RbNaPb2I6 (P4/mmm)

This crystal was derived from CsLiPb2Cl6 (P4/mmm; itself made from CsPbI3 by substitution) by replacing Cs by Rb, then replacing Li by Na, then replacing Cl by I.

Method
The geometry is from LDA (GPAW, 600 eV cutoff) under symmetry constraints. Single-point runs followed with the hybrid HSEsol (VASP) and r2SCAN+rVV10 (VASP). Values from the machine-learned potential SevenNet-l3i5 follow a separate relaxation.

Computing times, on virtual CPUs of a shared server
Method | k-points | One run
LDA (GPAW) | 4×4×2 | 2.6 min on 2 CPUs
r2SCAN+rVV10 (VASP) | 4×4×2 | not given
HSEsol (VASP) | 3×3×1 | not given
SevenNet-l3i5 | n/a | under 1 s on 1 CPU
One run is the wall time to compute the 10-atom cell from scratch, at fixed geometry with those k-points, plus any analysis of its bands, orbitals and charges, which differs between methods.

A machine-learned potential finds that this structure, once disturbed, distorts and gains at least 112 meV per atom. Spin-orbit coupling is left out of the properties listed below, though the crystal holds I and Pb. The formation energy's elemental references include the I2 molecule.

Properties
Band gap (eV): LDA gives 0.95, HSEsol gives 1.43, r2SCAN+rVV10 gives 1.36
Formation energy (eV/atom): LDA gives −1.059, SevenNet-l3i5 gives −0.932
Volume per atom (Å³): LDA gives 46.42, SevenNet-l3i5 gives 51.25
Harmonic-mean electron mass (m_e): r2SCAN+rVV10 gives 0.152
Harmonic-mean hole mass (m_e): r2SCAN+rVV10 gives 0.11
Highest TO phonon at Γ (cm⁻¹): LDA gives 130, SevenNet-l3i5 gives 126

In LDA the gap is direct; the valence edge is mainly I p and Pb s; the conduction edge is mainly Pb p.

Stability
At 0 K, LDA finds it unstable, with imaginary vibration at the zone centre (down to 80i cm⁻¹).

Structure
Tetragonal, P4/mmm (No. 123), with a = 6.145 Å, c = 12.291 Å
Na 1d (1/2, 1/2, 1/2)
I 4i (0, 1/2, 0.2550), 1a (0, 0, 0), 1b (0, 0, 1/2)
Rb 1c (1/2, 1/2, 0)
Pb 2g (0, 0, 0.2504)

Pb has 6 I at 3.07 to 3.08 Å.